Relaxed structures: AlInSe3

In AlInSe3, every Se atom was replaced by S or Te. Each began in the structure of AlInSe3, and the atoms and the lattice relaxed within its symmetry.

AlInSe3 (R3m), relaxed in HSE06+D3 (VASP):
{"group": "R3m", "cell": {"a": 3.853, "c": 29.101}, "sites": [["Al", "3a", 0, 0, 0.9995], ["In", "3a", 0, 0, 0.195], ["Se", "3a", 0, 0, 0.2819], ["Se", "3a", 0, 0, 0.4836], ["Se", "3a", 0, 0, 0.7073]]}

AlInSe3 (R3m), relaxed in rev-vdW-DF2 (Quantum ESPRESSO):
{"group": "R3m", "cell": {"a": 3.881, "c": 28.829}, "sites": [["Al", "3a", 0, 0, 0.0006], ["In", "3a", 0, 0, 0.1936], ["Se", "3a", 0, 0, 0.2824], ["Se", "3a", 0, 0, 0.4811], ["Se", "3a", 0, 0, 0.7097]]}

AlInSe3 (R3m), relaxed in r2SCAN+D3(BJ) (VASP):
{"group": "R3m", "cell": {"a": 3.854, "c": 28.877}, "sites": [["Al", "3a", 0, 0, 0.9998], ["In", "3a", 0, 0, 0.8057], ["Se", "3a", 0, 0, 0.2913], ["Se", "3a", 0, 0, 0.5179], ["Se", "3a", 0, 0, 0.7178]]}

AlInSe3 (R3m), relaxed in LDA (VASP):
{"group": "R3m", "cell": {"a": 3.828, "c": 28.045}, "sites": [["Al", "3a", 0, 0, 0.9988], ["In", "3a", 0, 0, 0.8075], ["Se", "3a", 0, 0, 0.2883], ["Se", "3a", 0, 0, 0.521], ["Se", "3a", 0, 0, 0.7171]]}

AlInS3 (R3m), relaxed in HSE06+D3 (VASP):
{"group": "R3m", "cell": {"a": 3.674, "c": 27.708}, "sites": [["Al", "3a", 0, 0, 0.0001], ["In", "3a", 0, 0, 0.8047], ["S", "3a", 0, 0, 0.2943], ["S", "3a", 0, 0, 0.5154], ["S", "3a", 0, 0, 0.7181]]}

AlInS3 (R3m), relaxed in rev-vdW-DF2 (Quantum ESPRESSO):
{"group": "R3m", "cell": {"a": 3.701, "c": 27.367}, "sites": [["Al", "3a", 0, 0, 0.0012], ["In", "3a", 0, 0, 0.1936], ["S", "3a", 0, 0, 0.2825], ["S", "3a", 0, 0, 0.4813], ["S", "3a", 0, 0, 0.7088]]}

AlInS3 (R3m), relaxed in r2SCAN+D3(BJ) (VASP):
{"group": "R3m", "cell": {"a": 3.672, "c": 27.438}, "sites": [["Al", "3a", 0, 0, 0.9993], ["In", "3a", 0, 0, 0.8056], ["S", "3a", 0, 0, 0.2928], ["S", "3a", 0, 0, 0.5171], ["S", "3a", 0, 0, 0.7178]]}

AlInS3 (R3m), relaxed in LDA (VASP):
{"group": "R3m", "cell": {"a": 3.645, "c": 26.73}, "sites": [["Al", "3a", 0, 0, 0.0016], ["In", "3a", 0, 0, 0.1929], ["S", "3a", 0, 0, 0.2829], ["S", "3a", 0, 0, 0.4801], ["S", "3a", 0, 0, 0.7099]]}

AlInTe3 (R3m), relaxed in rev-vdW-DF2 (Quantum ESPRESSO):
{"group": "R3m", "cell": {"a": 4.206, "c": 31.169}, "sites": [["Al", "3a", 0, 0, 0.0002], ["In", "3a", 0, 0, 0.193], ["Te", "3a", 0, 0, 0.2821], ["Te", "3a", 0, 0, 0.4805], ["Te", "3a", 0, 0, 0.7115]]}

AlInTe3 (R3m), relaxed in r2SCAN+D3(BJ) (VASP):
{"group": "R3m", "cell": {"a": 4.176, "c": 31.345}, "sites": [["Al", "3a", 0, 0, 0.9995], ["In", "3a", 0, 0, 0.1941], ["Te", "3a", 0, 0, 0.2818], ["Te", "3a", 0, 0, 0.4821], ["Te", "3a", 0, 0, 0.7099]]}

AlInTe3 (R3m), relaxed in LDA (VASP):
{"group": "R3m", "cell": {"a": 4.144, "c": 30.209}, "sites": [["Al", "3a", 0, 0, 0.999], ["In", "3a", 0, 0, 0.8082], ["Te", "3a", 0, 0, 0.2864], ["Te", "3a", 0, 0, 0.5217], ["Te", "3a", 0, 0, 0.7174]]}

AlInS3 (R3m), held on the lattice of AlInSe3, relaxed in HSE06+D3 (VASP):
{"group": "R3m", "cell": {"a": 3.853, "c": 29.083}, "sites": [["Al", "3a", 0, 0, 0.0036], ["In", "3a", 0, 0, 0.8016], ["S", "3a", 0, 0, 0.3019], ["S", "3a", 0, 0, 0.5067], ["S", "3a", 0, 0, 0.7188]]}

AlInS3 (R3m), held on the lattice of AlInSe3, relaxed in rev-vdW-DF2 (Quantum ESPRESSO):
{"group": "R3m", "cell": {"a": 3.881, "c": 28.831}, "sites": [["Al", "3a", 0, 0, 0.9976], ["In", "3a", 0, 0, 0.1969], ["S", "3a", 0, 0, 0.2818], ["S", "3a", 0, 0, 0.4902], ["S", "3a", 0, 0, 0.7009]]}

AlInS3 (R3m), held on the lattice of AlInSe3, relaxed in r2SCAN+D3(BJ) (VASP):
{"group": "R3m", "cell": {"a": 3.854, "c": 28.884}, "sites": [["Al", "3a", 0, 0, 0.0029], ["In", "3a", 0, 0, 0.8023], ["S", "3a", 0, 0, 0.3005], ["S", "3a", 0, 0, 0.5083], ["S", "3a", 0, 0, 0.7186]]}

AlInS3 (R3m), held on the lattice of AlInSe3, relaxed in LDA (VASP):
{"group": "R3m", "cell": {"a": 3.828, "c": 28.048}, "sites": [["Al", "3a", 0, 0, 0.998], ["In", "3a", 0, 0, 0.1962], ["S", "3a", 0, 0, 0.2822], ["S", "3a", 0, 0, 0.4891], ["S", "3a", 0, 0, 0.7018]]}
